Crystal record: Sr2SiH8 (C2/m)

This crystal was modelled from Sr2SnF8 (C2/m) by replacing F by H, then replacing Sn by Si.

Structure relaxed by r2SCAN in the program VASP. Also run on that structure: G0W0@r2SCAN (VASP). Relaxed separately: PBEsol (VASP).

Computing times, on virtual CPUs of a shared Intel Xeon server
Method | k-points | One run
r2SCAN (VASP) | 6×6×8 | not given
r2SCAN (GPAW) | 6×6×8 | 1.7 min on 8 CPUs
PBEsol (VASP) | 6×6×8 | not given
MS2 (VASP) | 6×6×8 | not given
OFR2 (VASP) | 6×6×8 | not given
HSE06 (VASP) | 6×6×8 | not given
G0W0@r2SCAN (VASP) | 3×3×4 | not given
evGW0@r2SCAN (VASP) | 2×2×3 | not given
RPA@r2SCAN (VASP) | n/a | not given
G0W0+BSE (VASP) | 4×4×6 | not given
One run is the wall time to compute the 11-atom cell from scratch, at fixed geometry with those k-points, plus any analysis of its bands, orbitals and charges, which differs between methods. HSE06 (VASP) takes its exact exchange from every second k-point along each axis. The time of a method with +BSE in its name includes its semilocal bands and screening, but not the run whose gap it borrows. The RPA's time for a cell covers about twenty starts of its program, on the primitive cell and several k-meshes, which count as one run.

A machine-learned potential finds that this structure, once disturbed, distorts and gains at least 58 meV per atom. The G0W0@r2SCAN gap is rough, as its basis and k-mesh aren't fully converged.

The crystal is monoclinic (C2/m). Its primitive cell in POSCAR format:
Sr2SiH8
1.0
4.6768 -3.5946 -0.061
4.6768 3.5946 -0.061
-1.4747 0 4.2723
H Sr Si
8 2 1
Direct
0.0938 0.0938 0.7788
0.9062 0.9062 0.2212
0.4062 0.4062 0.2016
0.5938 0.5938 0.7984
0.9537 0.2696 0.2209
0.0463 0.7304 0.7791
0.7304 0.0463 0.7791
0.2696 0.9537 0.2209
0.3225 0.3225 0.6467
0.6775 0.6775 0.3533
0 0 0

At 0 K, the machine-learned potential MACE-MPA-0 finds it unstable against strain. The RPA's numerical error is about 5 meV per atom in a crystal with a clear gap and 15 in one without, or at times three times that, so it doesn't resolve smaller differences. In RPA@r2SCAN (VASP), at the r2SCAN geometry, this crystal's formation energy from the elements is −0.272 eV/atom.

Property | r2SCAN | G0W0@r2SCAN | PBEsol
Band gap (eV) | 3.00 | 4.85 | 2.38
Formation energy (eV/atom) | −0.294 | n/a | −0.253
Volume per atom (Å³) | 13.00 | n/a | 12.70
Harmonic-mean electron mass (m_e) | 0.600 | n/a | 0.591
Harmonic-mean hole mass (m_e) | 2.27 | n/a | 2.00

In r2SCAN the gap is indirect; the valence edge is mainly H s; the conduction edge is mainly Sr d. The self-consistent evGW0@r2SCAN in the program VASP gives a band gap of 5.22 eV. Local-orbital optB88-vdW in the program SIESTA disagrees on the harmonic-mean electron mass, giving 1.221 m_e. Excitons were added by the Bethe-Salpeter equation (G0W0+BSE, in VASP), on r2SCAN bands moved rigidly to the gap of G0W0@r2SCAN. The equation's k-mesh and limited bands can put its refractive index 5% off, or 10% near the absorption edge. Too narrow a borrowed gap puts the excitons too low by as much, and an index too high. In G0W0+BSE, the mean refractive index at 589 nm is 1.94.